Crystal record: Tm4CdHgS8 (F-43m)

This crystal was built from Tm2CdS4 (Fd-3m) by replacing 50% of the Cd by Hg in an ordered pattern.

LDA: plane-wave DFT (VASP), gave the structure
MACE-MPA-0: machine-learned potential, relaxed for itself

Computing times, on virtual CPUs of a shared server
Method | k-points | One run
LDA (VASP) | 5×5×5 | 13 min on 16 CPUs
MACE-MPA-0 | n/a | under 1 s on 1 CPU
One run is the wall time to compute the 14-atom cell from scratch, at fixed geometry with those k-points, plus any analysis of its bands, orbitals and charges, which differs between methods.

The density of states is a broadened average over interpolated bands, and can be 20% or more from the value at the Fermi level itself. The orbitals' densities at the program's own Fermi level add up to more than the LDA density of states. Two such values in three are over 10% too low, and some by half. The formation energy's elemental references include the S8 molecule. LDA: Without U the 4f levels lie too near the Fermi level. The spins were started parallel, and another order may lie lower.

The crystal is cubic (F-43m). Its primitive cell in extended XYZ format, in Å:
14
Lattice="0 5.467 5.467 5.467 0 5.467 5.467 5.467 0" pbc="T T T"
S 6.756 4.178 6.756
S 6.92 6.92 9.481
S 9.481 9.481 9.481
S 9.481 6.92 6.92
S 4.178 4.178 4.178
S 4.178 6.756 6.756
S 6.92 9.481 6.92
S 6.756 6.756 4.178
Hg 0 0 0
Cd 2.733 2.733 2.733
Tm 4.104 4.104 6.83
Tm 4.104 6.83 4.104
Tm 6.83 4.104 4.104
Tm 6.83 6.83 6.83

At 0 K, MACE-MPA-0 finds no imaginary vibration at the zone centre.

Property | LDA | MACE-MPA-0
Formation energy (eV/atom) | −1.488 | −1.611
Spin moment per atom (μB) | 0.53 | n/a
Volume per atom (Å³) | 23.34 | 25.27
Bulk modulus (GPa) | n/a | 61
Density of states within 0.4 eV of E_F (states/eV per atom) | 2.09 | n/a

It has no band gap in LDA, and the states at the Fermi level are mainly Tm f.